Relaxed structures: ScAlN2

One point defect at a time was put into ScAlN2: N vacancy (site 2 of 4); Al vacancy (site 1 of 2). The perfect cell has 48 atoms. Its lattice was held, and the atoms relaxed.

A neutral N vacancy (site 2 of 4) in ScAlN2 (P2/m), 48-atom cell, relaxed in r2SCAN:
47
Lattice="-5.2616 6.0679 0.0197 -5.2616 -6.0679 0.0197 5.2337 0 7.4163" pbc="T T T"
Sc -5.269 -3.025 0.024
Sc -10.521 0 0.04
Sc -5.269 3.025 0.024
N -1.862 -3.043 1.198
N -1.868 0 1.194
N -1.862 3.043 1.198
N -4.247 -4.564 1.298
N -4.282 -1.518 1.301
N -4.282 1.518 1.301
N -4.247 4.564 1.298
Al -3.493 -3.042 2.449
Al -3.493 3.042 2.449
Sc -6.164 -1.549 2.531
Sc -0.928 -1.51 2.492
Al -3.518 0 2.453
Al 1.673 0 2.507
Sc -6.164 1.549 2.531
Sc -0.928 1.51 2.492
N -2.651 -4.57 3.709
N -0.021 -3.036 3.721
N -2.639 -1.52 3.738
N -5.276 0 3.728
N 0.002 0 3.704
N -2.639 1.52 3.738
N -0.021 3.036 3.721
N -2.651 4.57 3.709
Sc 0.889 -1.523 4.945
Sc 0.889 1.523 4.945
Al -1.785 -3.027 5.002
Sc -4.38 -1.516 4.964
Al -1.793 0 5.018
Al 3.48 0 4.974
Sc -4.38 1.516 4.964
Al -1.785 3.027 5.002
N -1.014 -4.548 6.152
N -1.008 -1.508 6.164
N 1.837 0 6.239
N -1.008 1.508 6.164
N -1.014 4.548 6.152
N -3.424 -3.038 6.256
N -3.398 0 6.294
N -3.424 3.038 6.256
Al -2.691 -1.577 7.403
Al 2.611 -1.51 7.42
Sc 0.024 0 7.406
Al 2.611 1.51 7.42
Al -2.691 1.577 7.403

A neutral N vacancy (site 2 of 4) in ScAlN2 (P2/m), 48-atom cell, relaxed in PBEsol:
47
Lattice="-5.2368 6.0517 0.0236 -5.2368 -6.0517 0.0236 5.2036 0 7.3933" pbc="T T T"
Sc -5.242 -3.018 0.028
Sc -5.242 3.018 0.028
N -1.849 -3.035 1.2
N -1.856 0 1.194
N -1.849 3.035 1.2
N -4.239 -4.552 1.296
N -4.273 -1.512 1.299
N -4.273 1.512 1.299
N -4.239 4.552 1.296
Al -3.486 -3.032 2.459
Sc -6.135 -1.549 2.526
Sc -0.924 -1.505 2.478
Al -3.509 0 2.462
Al 1.666 0 2.498
Sc -6.135 1.549 2.526
Sc -0.924 1.505 2.478
Al -3.486 3.032 2.459
N -2.64 -4.558 3.702
N -0.021 -3.029 3.71
N -2.631 -1.517 3.729
N -5.256 0 3.722
N -0.009 0 3.7
N -2.631 1.517 3.729
N -0.021 3.029 3.71
N -2.64 4.558 3.702
Sc 0.881 -1.518 4.936
Al 3.467 0 4.946
Sc 0.881 1.518 4.936
Al -1.774 -3.019 4.982
Sc -4.361 -1.511 4.963
Al -1.777 0 4.989
Sc -4.361 1.511 4.963
Al -1.774 3.019 4.982
N -1.007 -4.536 6.139
N -1.007 4.536 6.139
N -3.418 -3.03 6.24
N -0.998 -1.503 6.152
N 1.816 0 6.219
N -0.998 1.503 6.152
N -3.418 3.03 6.24
N -3.394 0 6.276
Al -2.681 -1.564 7.39
Al 2.592 -1.509 7.4
Sc 0.022 0 7.384
Sc 5.199 0 7.392
Al 2.592 1.509 7.4
Al -2.681 1.564 7.39

A neutral Al vacancy (site 1 of 2) in ScAlN2 (P2/m), 48-atom cell, relaxed in r2SCAN:
47
Lattice="-5.2616 6.0679 0.0197 -5.2616 -6.0679 0.0197 5.2337 0 7.4163" pbc="T T T"
Sc -5.247 -3 0.039
Al -7.913 -1.523 0.03
Sc -5.292 0 0.048
Al -7.913 1.523 0.03
Sc -5.247 3 0.039
N -1.857 -3.03 1.19
N -7.155 0 1.24
N -1.859 0 1.202
N -1.857 3.03 1.19
N -4.299 -4.548 1.272
N -4.277 -1.528 1.317
N -4.277 1.528 1.317
N -4.299 4.548 1.272
Al -3.485 -3.007 2.439
Al -3.485 3.007 2.439
Sc -0.903 -1.521 2.491
Al -3.482 0 2.479
Al 1.734 0 2.456
Sc -0.903 1.521 2.491
Sc -6.222 -1.495 2.576
Sc -6.222 1.495 2.576
N -2.74 -4.374 3.601
N -5.094 0 3.601
N -2.74 4.374 3.601
N -2.617 -1.49 3.748
N 0.043 0 3.695
N -2.617 1.49 3.748
N -0.064 -3.043 3.753
N -0.064 3.043 3.753
Al -1.769 -3.045 4.993
Sc -4.417 -1.503 4.967
Sc 0.981 -1.489 4.951
Al -1.799 0 5.006
Sc -4.417 1.503 4.967
Sc 0.981 1.489 4.951
Al -1.769 3.045 4.993
N -0.961 -4.439 6.238
N -1.015 -1.493 6.165
N -1.015 1.493 6.165
N -0.961 4.439 6.238
N -3.416 -3.035 6.251
N -3.448 0 6.258
N 1.733 0 6.35
N -3.416 3.035 6.251
Sc 5.165 0 7.348
Al 2.641 -1.49 7.37
Al 2.641 1.49 7.37

A neutral Al vacancy (site 1 of 2) in ScAlN2 (P2/m), 48-atom cell, relaxed in PBEsol:
47
Lattice="-5.2368 6.0517 0.0236 -5.2368 -6.0517 0.0236 5.2036 0 7.3933" pbc="T T T"
Sc -5.222 -2.993 0.043
Al -7.875 -1.519 0.036
Sc -5.267 0 0.05
Al -7.875 1.519 0.036
Sc -5.222 2.993 0.043
N -1.843 -3.021 1.191
N -7.114 0 1.242
N -1.845 0 1.203
N -1.843 3.021 1.191
N -4.287 -4.538 1.274
N -4.265 -1.521 1.309
N -4.265 1.521 1.309
N -4.287 4.538 1.274
Al -3.484 -2.994 2.453
Sc -0.9 -1.518 2.48
Al -3.469 0 2.476
Al 1.73 0 2.469
Sc -0.9 1.518 2.48
Al -3.484 2.994 2.453
Sc -6.193 -1.492 2.566
Sc -6.193 1.492 2.566
N -2.728 -4.377 3.597
N -5.08 0 3.6
N -2.728 4.377 3.597
N -0.055 -3.036 3.734
N -2.609 -1.494 3.738
N 0.022 0 3.699
N -2.609 1.494 3.738
N -0.055 3.036 3.734
Sc 0.969 -1.486 4.945
Sc 0.969 1.486 4.945
Al -1.762 -3.042 4.971
Sc -4.402 -1.496 4.964
Al -1.779 0 4.978
Sc -4.402 1.496 4.964
Al -1.762 3.042 4.971
N -1.005 -1.494 6.15
N -1.005 1.494 6.15
N -0.954 -4.434 6.219
N -3.411 -3.026 6.235
N -3.44 0 6.241
N -3.411 3.026 6.235
N -0.954 4.434 6.219
N 1.718 0 6.322
Sc 5.138 0 7.33
Al 2.621 -1.489 7.353
Al 2.621 1.489 7.353
